Relaxed structures: WMoO6

Biaxial strain was applied to WMoO6 in the (001) plane. Positive strain is tensile. The atoms and the rest of the lattice relaxed, so that the only stress is the imposed one.

WMoO6 (P4mm), -0.8% biaxial strain in the (001) plane, relaxed in PBEsol (VASP) (doubtful):
{"group": "P4mm", "cell": {"a": 5.262, "c": 3.995}, "sites": [["Mo", "1a", 0, 0, 0.0797], ["O", "1a", 0, 0, 0.5087], ["O", "1b", 0.5, 0.5, 0.4858], ["O", "4d", 0.249, 0.249, 0.9998], ["W", "1b", 0.5, 0.5, 0.9267]]}

WMoO6 (P4mm), -1.6% biaxial strain in the (001) plane, relaxed in PBEsol (VASP) (doubtful):
{"group": "P4mm", "cell": {"a": 5.219, "c": 4.034}, "sites": [["Mo", "1a", 0, 0, 0.0864], ["O", "1a", 0, 0, 0.5105], ["O", "1b", 0.5, 0.5, 0.4841], ["O", "4d", 0.249, 0.249, 0.9999], ["W", "1b", 0.5, 0.5, 0.9193]]}

WMoO6 (P4mm), -2.4% biaxial strain in the (001) plane, relaxed in PBEsol (VASP) (doubtful):
{"group": "P4mm", "cell": {"a": 5.177, "c": 4.081}, "sites": [["Mo", "1a", 0, 0, 0.0934], ["O", "1a", 0, 0, 0.5116], ["O", "1b", 0.5, 0.5, 0.4831], ["O", "4d", 0.2489, 0.2489, 0], ["W", "1b", 0.5, 0.5, 0.9118]]}

WMoO6 (P4mm), -2.4% biaxial strain in the (001) plane, other dimensions held, relaxed in PBEsol (VASP) (doubtful):
{"group": "P4mm", "cell": {"a": 5.177, "c": 3.963}, "sites": [["Mo", "1a", 0, 0, 0.0894], ["O", "1a", 0, 0, 0.5209], ["O", "1b", 0.5, 0.5, 0.4741], ["O", "4d", 0.2488, 0.2488, 0.9996], ["W", "1b", 0.5, 0.5, 0.9172]]}
